Relaxed structures: Be2Hg5Te7

One point defect at a time was put into Be2Hg5Te7: Te vacancy (site 1 of 7); Hg vacancy (site 4 of 5). The perfect cell has 42 atoms. Its lattice was held, and the atoms relaxed.

Be2Hg5Te7 (Cm), relaxed in r2SCAN (VASP):
{"group": "Cm", "cell": {"a": 7.727, "b": 4.461, "c": 25.988, "beta": 95.69}, "sites": [["Be", "2a", 0.004, 0, 0.0119], ["Be", "2a", 0.2112, 0.5, 0.1333], ["Hg", "2a", 0.0751, 0.5, 0.7248], ["Hg", "2a", 0.1402, 0, 0.4211], ["Hg", "2a", 0.2923, 0, 0.8769], ["Hg", "2a", 0.3577, 0.5, 0.5729], ["Hg", "2a", 0.4232, 0, 0.2696], ["Te", "2a", 0.0355, 0, 0.1062], ["Te", "2a", 0.1109, 0.5, 0.833], ["Te", "2a", 0.1764, 0, 0.5293], ["Te", "2a", 0.2422, 0.5, 0.2265], ["Te", "2a", 0.3286, 0, 0.9857], ["Te", "2a", 0.3937, 0.5, 0.6812], ["Te", "2a", 0.459, 0, 0.3776]]}

Be2Hg5Te7 (Cm), relaxed in PBEsol (VASP):
{"group": "Cm", "cell": {"a": 7.664, "b": 4.425, "c": 25.728, "beta": 95.7}, "sites": [["Be", "2a", 0.289, 0, 0.8675], ["Be", "2a", 0.4961, 0.5, 0.9884], ["Hg", "2a", 0.0769, 0.5, 0.7307], ["Hg", "2a", 0.1423, 0, 0.4271], ["Hg", "2a", 0.2077, 0.5, 0.1228], ["Hg", "2a", 0.3598, 0.5, 0.5791], ["Hg", "2a", 0.425, 0, 0.2751], ["Te", "2a", 0.0409, 0.5, 0.6224], ["Te", "2a", 0.1062, 0, 0.3186], ["Te", "2a", 0.1712, 0.5, 0.0137], ["Te", "2a", 0.2579, 0, 0.7736], ["Te", "2a", 0.3236, 0.5, 0.4706], ["Te", "2a", 0.389, 0, 0.1667], ["Te", "2a", 0.4644, 0.5, 0.8936]]}

A neutral Te vacancy (site 1 of 7) in Be2Hg5Te7 (Cm), 42-atom cell, relaxed in r2SCAN (VASP):
41
Lattice="0 7.7274 0 6.6921 3.8637 0 -2.2307 -1.2879 -25.8599" pbc="T T T"
Te 2.237 4.101 -25.657
Te -0.003 0.229 -25.632
Te 4.473 7.955 -25.625
Hg -0.013 0.183 -22.79
Hg 2.248 4.059 -22.82
Hg 4.469 7.892 -22.774
Te 2.229 1.471 -21.677
Te 0.014 5.325 -21.662
Te 4.461 5.319 -21.625
Hg 2.25 1.387 -18.861
Hg -0.004 5.248 -18.841
Hg 4.464 5.282 -18.78
Te 0.022 2.683 -17.687
Te 4.465 2.664 -17.702
Te 2.221 6.555 -17.684
Hg -0.157 2.698 -14.86
Hg 2.394 6.563 -14.855
Hg 4.464 10.175 -14.881
Te -0.007 0.032 -13.886
Te 2.243 3.895 -13.886
Te 4.466 7.761 -13.455
Hg -0.222 0.057 -11.134
Hg 2.455 3.919 -11.134
Hg 4.465 7.393 -10.235
Te 0.069 5.099 -9.997
Te 2.167 8.961 -10
Te 4.463 4.777 -9.395
Hg 1.634 1.193 -7.288
Hg 0.607 5.057 -7.287
Te -0.295 2.708 -6.05
Te 2.537 6.572 -6.05
Hg 4.465 3.294 -5.965
Be 0.078 2.836 -3.692
Be 2.162 6.697 -3.692
Be 4.467 2.842 -3.512
Te -0.004 0.233 -2.928
Te 2.245 4.099 -2.928
Te 4.467 8.046 -2.95
Be -0.004 0.22 -0.46
Be 2.241 4.085 -0.46
Be 4.47 8.014 -0.485

A neutral Te vacancy (site 1 of 7) in Be2Hg5Te7 (Cm), 42-atom cell, relaxed in PBEsol (VASP):
41
Lattice="0 7.664 0 6.6372 3.832 0 -2.2124 -1.2773 -25.6013" pbc="T T T"
Te -0.001 0.215 -25.399
Te 2.217 4.059 -25.422
Te 4.432 7.877 -25.393
Hg -0.008 0.172 -22.578
Hg 2.227 4.017 -22.604
Hg 4.428 7.82 -22.568
Te 2.212 1.451 -21.461
Te 0.009 5.271 -21.451
Te 4.425 5.266 -21.416
Hg 2.22 1.387 -18.667
Hg 0.008 5.215 -18.655
Hg 4.426 5.204 -18.602
Te 4.43 2.627 -17.498
Te 0.011 2.659 -17.51
Te 2.211 6.499 -17.508
Hg -0.066 2.619 -14.709
Hg 2.286 6.452 -14.705
Hg 4.43 10.182 -14.691
Te -0.001 0.029 -13.642
Te 2.221 3.861 -13.645
Te 4.43 7.67 -13.426
Hg -0.174 0.088 -10.868
Hg 2.396 3.919 -10.871
Hg 4.431 7.347 -10.531
Te 0.022 5.087 -9.874
Te 2.202 8.919 -9.875
Te 4.428 4.89 -9.261
Hg 1.681 1.151 -7.174
Hg 0.545 4.981 -7.173
Te -0.321 2.612 -5.994
Te 2.544 6.444 -5.993
Hg 4.425 3.482 -5.917
Be 0.046 2.785 -3.635
Be 2.174 6.616 -3.635
Be 4.429 2.831 -3.543
Te 0.003 0.222 -2.91
Te 2.217 4.055 -2.909
Te 4.429 7.961 -2.949
Be -0.005 0.207 -0.459
Be 2.223 4.04 -0.459
Be 4.43 7.929 -0.49

A neutral Hg vacancy (site 4 of 5) in Be2Hg5Te7 (Cm), 42-atom cell, spin-polarized, relaxed in r2SCAN (VASP):
41
Lattice="0 7.7274 0 6.6921 3.8637 0 -2.2307 -1.2879 -25.8599" pbc="T T T"
Te -0.002 0.002 -25.413
Te 2.234 3.866 -25.414
Te 4.462 7.725 -25.413
Hg -0.098 0.053 -22.558
Hg 2.32 3.915 -22.558
Hg 4.458 7.616 -22.558
Te -0.003 5.151 -21.454
Te 2.229 9.013 -21.454
Te 4.458 5.15 -21.254
Hg 2.23 1.287 -18.467
Hg -0.001 5.152 -18.467
Te -0.281 2.414 -17.764
Te 4.461 2.902 -17.768
Te 2.513 6.276 -17.768
Hg 0.061 2.611 -15.035
Hg 2.165 6.476 -15.041
Hg 4.46 10.228 -15.041
Te -0.023 0.01 -13.786
Te 2.252 3.876 -13.787
Te 4.459 7.703 -13.786
Hg 2.211 3.853 -11.002
Hg 0.02 7.717 -11
Hg 4.462 7.75 -11
Te 2.232 1.288 -9.796
Te 0.001 5.152 -9.796
Te 4.461 5.152 -9.838
Hg 2.234 1.29 -6.985
Hg 0.003 5.153 -6.985
Hg 4.465 5.154 -7.037
Te -0.006 2.573 -5.859
Te 4.464 2.587 -5.859
Te 2.242 6.436 -5.859
Be -0.003 2.574 -3.421
Be 4.462 2.581 -3.421
Be 2.235 6.438 -3.421
Te 2.232 3.864 -2.709
Te 0.002 7.726 -2.709
Te 4.461 7.729 -2.709
Be 0.001 0.008 -0.242
Be 2.224 3.86 -0.243
Be 4.469 7.724 -0.242

A neutral Hg vacancy (site 4 of 5) in Be2Hg5Te7 (Cm), 42-atom cell, spin-polarized, relaxed in PBEsol (VASP):
41
Lattice="0 7.664 0 6.6372 3.832 0 -2.2124 -1.2773 -25.6013" pbc="T T T"
Te -0.004 0.002 -25.152
Te 2.216 3.834 -25.153
Te 4.425 7.659 -25.152
Hg -0.099 0.054 -22.314
Hg 2.303 3.884 -22.314
Hg 4.422 7.551 -22.314
Te -0.003 5.109 -21.237
Te 2.211 8.939 -21.237
Te 4.422 5.108 -20.995
Hg 0 5.112 -18.282
Hg 2.215 8.94 -18.282
Te -0.313 2.374 -17.626
Te 4.425 2.923 -17.626
Te 2.531 6.203 -17.626
Hg 0.03 2.572 -14.904
Hg 2.182 6.405 -14.905
Hg 4.425 10.183 -14.905
Te -0.004 0.002 -13.672
Te 2.217 3.835 -13.672
Te 4.424 7.659 -13.672
Hg 2.198 3.824 -10.903
Hg 0.018 7.654 -10.901
Hg 4.425 7.685 -10.901
Te 2.212 1.278 -9.708
Te 0.001 5.109 -9.708
Te 4.426 5.11 -9.749
Hg 4.427 5.11 -6.963
Hg 2.214 1.279 -6.917
Hg 0.002 5.11 -6.917
Te -0.006 2.551 -5.795
Te 4.426 2.564 -5.796
Te 2.222 6.383 -5.796
Be -0.004 2.553 -3.364
Be 4.424 2.558 -3.366
Be 2.215 6.385 -3.366
Te 2.213 3.832 -2.677
Te 0.001 7.661 -2.677
Te 4.423 7.666 -2.677
Be 0 0.005 -0.217
Be 2.207 3.829 -0.217
Be 4.429 7.662 -0.217
